Relaxed structures: ZrTiSe4

The amount of Nb in a sheet of ZrTiSe4 was varied, by putting it in place of one Ti atom in cells of 36 and 24 atoms. In each cell the atoms and the in-plane lattice relaxed.

Nb substituting for Ti in a sheet of ZrTiSe4, 16.7% Nb, relaxed in PBE (Quantum ESPRESSO):
36
Lattice="0 -12.722 0 10.9964 6.361 0 0 0 16.2083" pbc="T T F"
Se 0 -8.4 6.504
Se 3.668 -8.402 6.502
Se 7.336 -8.404 6.512
Se 9.152 -5.365 6.537
Se 0 -2.066 6.493
Se 3.66 -2.043 6.512
Se 7.328 -2.041 6.502
Se 1.845 0.996 6.537
Se 1.833 -5.373 6.557
Se 5.5 -5.376 6.557
Se 5.497 0.985 6.557
Se 9.163 0.988 6.557
Zr 1.841 -9.521 8.098
Ti 0 -6.361 8.104
Ti 3.668 -6.361 8.104
Ti 7.312 -6.361 8.104
Zr 1.841 -3.201 8.111
Zr 5.498 -3.181 8.104
Zr 9.156 -3.16 8.098
Nb 0 0 8.104
Ti 3.684 0 8.104
Ti 7.328 0 8.104
Zr 5.498 3.181 8.104
Zr 9.156 3.16 8.111
Se 0 -10.656 9.715
Se 9.152 -7.357 9.671
Se 1.833 -7.349 9.651
Se 5.5 -7.346 9.651
Se 0 -4.322 9.704
Se 3.668 -4.32 9.706
Se 7.336 -4.318 9.696
Se 1.845 -0.996 9.671
Se 5.497 -0.985 9.651
Se 9.163 -0.988 9.651
Se 3.66 2.043 9.696
Se 7.328 2.041 9.706

Nb substituting for Ti in a sheet of ZrTiSe4, 25% Nb, relaxed in PBE (Quantum ESPRESSO):
24
Lattice="7.3124 6.3572 0 -7.3124 6.3572 0 0 0 16.2083" pbc="T T F"
Se -3.665 4.319 6.501
Se 0 4.319 6.496
Se 3.665 4.319 6.501
Se -5.469 7.352 6.532
Se 5.469 7.352 6.532
Se 0 10.648 6.489
Se -1.827 7.347 6.554
Se 1.827 7.347 6.554
Nb 0 0 8.104
Zr -1.833 3.195 8.093
Zr 1.833 3.195 8.093
Ti -3.643 6.357 8.104
Ti 0 6.357 8.104
Ti 3.643 6.357 8.104
Zr -1.833 9.52 8.116
Zr 1.833 9.52 8.116
Se 0 2.066 9.719
Se -5.469 5.362 9.677
Se -1.827 5.367 9.655
Se 1.827 5.367 9.655
Se 5.469 5.362 9.677
Se -3.665 8.395 9.707
Se 0 8.395 9.712
Se 3.665 8.395 9.707
